Relaxed structures: W3MoRu12

One point defect at a time was put into W3MoRu12: W-on-Ru antisite (site 2 of 8); W vacancy (site 3 of 3); B interstitial. The perfect cell has 32 atoms. Its lattice was held, and the atoms relaxed.

A neutral W-on-Ru antisite (site 2 of 8) in W3MoRu12 (Pmm2), 32-atom cell, relaxed in r2SCAN:
32
Lattice="4.3386 5.4673 0 4.3386 -5.4673 0 -4.3386 0 -9.4616" pbc="T T T"
Ru -2.189 -1.359 -8.677
Ru 2.189 -1.359 -8.677
Ru -2.186 1.378 -8.673
Ru 2.186 1.378 -8.673
Mo 0 -2.714 -7.954
Ru 0 0.018 -7.908
Ru 4.339 0.044 -7.862
Mo 0 2.75 -7.896
Ru 2.177 -2.755 -6.324
W -2.06 -0.036 -6.332
W 2.06 -0.036 -6.332
Ru 2.162 2.712 -6.324
Ru 0 -1.354 -5.499
Ru 4.339 -1.324 -5.491
Ru 0 1.375 -5.511
W 4.339 1.408 -5.496
Ru 2.151 -4.133 -3.961
Ru 2.187 1.334 -3.961
Ru 2.18 -1.378 -3.945
Ru 2.159 4.09 -3.945
Ru 4.339 -2.738 -3.15
W 4.339 -0.057 -3.097
W 0 -0.011 -3.145
Ru 4.339 2.76 -3.128
W 2.166 -2.739 -1.577
Ru 2.165 -0.002 -1.575
Ru 6.512 -0.002 -1.575
W 2.173 2.728 -1.577
Ru 4.339 -4.096 -0.792
Ru 4.339 -1.36 -0.778
Ru 4.339 1.373 -0.773
Ru 4.339 4.108 -0.78

A neutral W-on-Ru antisite (site 2 of 8) in W3MoRu12 (Pmm2), 32-atom cell, relaxed in PBEsol:
32
Lattice="4.3233 5.4419 0 4.3233 -5.4419 0 -4.3233 0 -9.4179" pbc="T T T"
Ru -2.177 -1.355 -8.638
Ru 2.177 -1.355 -8.638
Ru -2.174 1.369 -8.632
Ru 2.174 1.369 -8.632
Mo 0 -2.703 -7.904
Ru 0 0.016 -7.87
Mo 0 2.735 -7.857
Ru 4.323 0.031 -7.838
Ru 2.169 -2.739 -6.292
W -2.071 -0.03 -6.3
W 2.071 -0.03 -6.3
Ru 2.154 2.703 -6.292
Ru 0 -1.349 -5.475
Ru 4.323 -1.334 -5.469
Ru 0 1.368 -5.488
W 4.323 1.393 -5.479
Ru 2.151 -4.106 -3.937
Ru 2.168 -1.37 -3.928
Ru 2.172 1.336 -3.937
Ru 2.155 4.072 -3.928
Ru 4.323 -2.722 -3.138
W 0 -0.006 -3.129
W 4.323 -0.045 -3.094
Ru 4.323 2.743 -3.118
W 2.16 -2.726 -1.569
Ru 2.158 -0.001 -1.565
Ru 6.489 -0.001 -1.565
W 2.163 2.716 -1.569
Ru 4.323 -4.079 -0.784
Ru 4.323 -1.352 -0.775
Ru 4.323 1.365 -0.769
Ru 4.323 4.088 -0.777

A neutral W vacancy (site 3 of 3) in W3MoRu12 (Pmm2), 32-atom cell, relaxed in r2SCAN:
{"group": "Fmm2", "cell": {"a": 8.677, "b": 10.935, "c": 18.923}, "sites": [["Mo", "8c", 0, 0.2484, 0.0823], ["Ru", "4a", 0, 0, 0.0835], ["Ru", "4a", 0, 0, 0.5844], ["Ru", "8b", 0.25, 0.25, 0.1657], ["Ru", "8c", 0, 0.1218, 0.9582], ["Ru", "8c", 0, 0.1239, 0.4582], ["Ru", "8c", 0, 0.1249, 0.7097], ["Ru", "8c", 0, 0.126, 0.2095], ["Ru", "8c", 0, 0.248, 0.8325], ["Ru", "8d", 0.2455, 0, 0.4132], ["Ru", "16e", 0.2458, 0.1198, 0.293], ["Ru", "16e", 0.2485, 0.1251, 0.5419], ["W", "4a", 0, 0, 0.8329], ["W", "8b", 0.25, 0.25, 0.4174], ["W", "8d", 0.2491, 0, 0.1663]]}

A neutral W vacancy (site 3 of 3) in W3MoRu12 (Pmm2), 32-atom cell, relaxed in PBEsol:
{"group": "Fmm2", "cell": {"a": 8.647, "b": 10.884, "c": 18.836}, "sites": [["Mo", "8c", 0, 0.2485, 0.0826], ["Ru", "4a", 0, 0, 0.0833], ["Ru", "4a", 0, 0, 0.5841], ["Ru", "8b", 0.25, 0.25, 0.1659], ["Ru", "8c", 0, 0.122, 0.9583], ["Ru", "8c", 0, 0.1238, 0.458], ["Ru", "8c", 0, 0.1252, 0.7095], ["Ru", "8c", 0, 0.1258, 0.2094], ["Ru", "8c", 0, 0.2486, 0.8324], ["Ru", "8d", 0.2459, 0, 0.4136], ["Ru", "16e", 0.2464, 0.1204, 0.2929], ["Ru", "16e", 0.2485, 0.125, 0.5419], ["W", "4a", 0, 0, 0.8331], ["W", "8b", 0.25, 0.25, 0.4173], ["W", "8d", 0.2493, 0, 0.1664]]}

A neutral B interstitial in W3MoRu12 (Pmm2), 32-atom cell, relaxed in r2SCAN:
33
Lattice="4.3386 5.4673 0 4.3386 -5.4673 0 -4.3386 0 -9.4616" pbc="T T T"
Ru -2.2 -1.329 -8.652
Ru 2.144 -1.33 -8.655
Ru -2.194 1.413 -8.655
Ru 2.139 1.412 -8.652
Mo -0.074 -2.692 -7.884
Ru -0.032 0.039 -7.872
Ru 4.306 0.043 -7.872
Mo -0.039 2.775 -7.893
Ru 2.071 -2.692 -6.361
W -2.167 0.035 -6.317
W 2.172 0.048 -6.317
Ru 2.152 2.775 -6.303
Ru -0.052 -1.318 -5.503
Ru 4.368 -1.265 -5.532
Ru 0.029 1.348 -5.532
Ru 4.286 1.401 -5.503
B 3.22 -2.692 -4.717
Ru 2.079 -4.117 -3.88
Ru 2.079 -1.268 -3.88
Ru 2.154 1.401 -3.91
Ru 2.154 4.149 -3.91
Ru 4.36 -2.692 -3.059
W -0.068 0.034 -3.099
W 4.271 0.048 -3.099
Ru 4.291 2.775 -3.113
W 2.141 -2.692 -1.52
Ru 2.137 0.044 -1.545
Ru 6.476 0.039 -1.545
W 2.175 2.775 -1.529
Ru 4.3 -4.059 -0.754
Ru 4.3 -1.326 -0.754
Ru 4.305 1.407 -0.757
Ru 4.305 4.143 -0.757

A neutral B interstitial in W3MoRu12 (Pmm2), 32-atom cell, relaxed in PBEsol:
33
Lattice="4.3233 5.4419 0 4.3233 -5.4419 0 -4.3233 0 -9.4179" pbc="T T T"
Ru -2.192 -1.321 -8.612
Ru 2.136 -1.322 -8.616
Ru -2.187 1.405 -8.616
Ru 2.131 1.404 -8.612
Mo -0.035 2.762 -7.853
Mo -0.07 -2.68 -7.846
Ru -0.032 0.039 -7.838
Ru 4.292 0.043 -7.838
Ru 2.062 -2.68 -6.335
W -2.163 0.037 -6.286
W 2.16 0.046 -6.286
Ru 2.145 2.762 -6.27
Ru -0.05 -1.316 -5.478
Ru 4.355 -1.259 -5.509
Ru 0.032 1.341 -5.509
Ru 4.273 1.398 -5.478
B 3.208 -2.68 -4.695
Ru 2.068 -4.099 -3.861
Ru 2.068 -1.261 -3.861
Ru 2.145 1.398 -3.893
Ru 2.145 4.127 -3.893
W -0.064 0.036 -3.086
W 4.26 0.046 -3.086
Ru 4.275 2.762 -3.103
Ru 4.347 -2.68 -3.043
W 2.13 -2.68 -1.516
Ru 2.129 0.044 -1.535
Ru 6.452 0.038 -1.535
W 2.163 2.762 -1.523
Ru 4.29 1.399 -0.752
Ru 4.29 4.125 -0.752
Ru 4.285 -4.041 -0.749
Ru 4.285 -1.318 -0.749
